Tetragonal MgZn2Se3 from first principles

This crystal was built from MgZn2O3 (I-4m2; itself made from ZnO by substitution) by replacing O by Se.

Method
VASP relaxed the cell in PBEsol, with PBE PAW potentials (Mg, Zn, Se), a 520 eV cutoff, Gaussian smearing of 0.02 eV. That geometry also served for the hybrid HSE06@PBE (GPAW) and PBE+U (Quantum ESPRESSO; U = 7 eV on Zn 3d with ortho-atomic projectors).

Computing times, on virtual CPUs of a shared server
Method | k-points | One run
PBEsol (VASP) | 7×7×7 | not given
PBE+U (Quantum ESPRESSO) | 7×7×7 | not given
MS2 (GPAW) | 7×7×7 | 20 min on 4 CPUs
HSE06@PBE (GPAW) | 4×4×4 | 15 min on 4 CPUs
One run is the wall time to compute the 6-atom cell from scratch, at fixed geometry with those k-points, plus any analysis of its bands, orbitals and charges, which differs between methods.

For the thermal conductivity, force constants were fitted to randomly displaced supercells, with k-meshes of their own, for the phonons' Boltzmann equation with three-phonon, four-phonon and isotope scattering. The crystal is perfect, ordered and at its 0 K volume, and conduction by electrons is left out. With PBEsol, half of 51 measured crystals came within a fifth and nine in ten within a factor of 1.7, not counting the softest and most anharmonic, for which no value is given. A random alloy can conduct several times less than an ordered one. A learned potential lacks long-range dipole forces, and is typically 10 to 25% from DFT.

Structure
{"space_group": "I-4m2 (No. 119)", "abc_angstrom": [4.048, 4.048, 17.311], "angles": [90, 90, 90], "sites": [["Se", "2c", 0, 0.5, 0.25], ["Se", "4f", 0.5, 0, 0.0899], ["Mg", "2b", 0, 0, 0.5], ["Zn", "4e", 0, 0, 0.17]]}

Properties
Property | Method and value
Band gap (eV) | PBEsol gives 1.57, HSE06@PBE gives 2.67, PBE+U gives 1.80
Formation energy (eV/atom) | PBEsol gives −0.837
Volume per atom (Å³) | PBEsol gives 23.64
Mean lattice thermal conductivity at 300 K (W/(m K)) | PBEsol gives 12.1

In PBEsol the gap is direct; the valence edge is mainly Se p; the conduction edge is mainly Se s and Zn s.

Stability
At 0 K, PBEsol finds no imaginary vibration at the zone centre.